Relaxed structures: Mn3Fe3SnGe

Hydrostatic pressure was applied to Mn3Fe3SnGe. The atoms and the lattice relaxed at each pressure.

Mn3Fe3SnGe (P-6m2), spin-polarized, relaxed in PBEsol (VASP):
{"group": "P-6m2", "cell": {"a": 5.235, "c": 4.15}, "sites": [["Fe", "3k", 0.5073, 0.0147, 0.5], ["Ge", "1c", "1/3", "2/3", 0], ["Mn", "3j", 0.3627, 0.1813, 0], ["Sn", "1b", 0, 0, 0.5]]}

Mn3Fe3SnGe (P-6m2), at 2.5 GPa, spin-polarized, relaxed in PBEsol (VASP):
{"group": "P-6m2", "cell": {"a": 5.207, "c": 4.137}, "sites": [["Fe", "3k", 0.5068, 0.0136, 0.5], ["Ge", "1c", "1/3", "2/3", 0], ["Mn", "3j", 0.3621, 0.1811, 0], ["Sn", "1b", 0, 0, 0.5]]}

Mn3Fe3SnGe (P-6m2), at 5 GPa, spin-polarized, relaxed in PBEsol (VASP):
{"group": "P-6m2", "cell": {"a": 5.183, "c": 4.124}, "sites": [["Fe", "3k", 0.5063, 0.0126, 0.5], ["Ge", "1c", "1/3", "2/3", 0], ["Mn", "3j", 0.3614, 0.1807, 0], ["Sn", "1b", 0, 0, 0.5]]}

Mn3Fe3SnGe (P-6m2), at 10 GPa, spin-polarized, relaxed in PBEsol (VASP):
{"group": "P-6m2", "cell": {"a": 5.139, "c": 4.101}, "sites": [["Fe", "3k", 0.5055, 0.011, 0.5], ["Ge", "1c", "1/3", "2/3", 0], ["Mn", "3j", 0.3603, 0.1801, 0], ["Sn", "1b", 0, 0, 0.5]]}
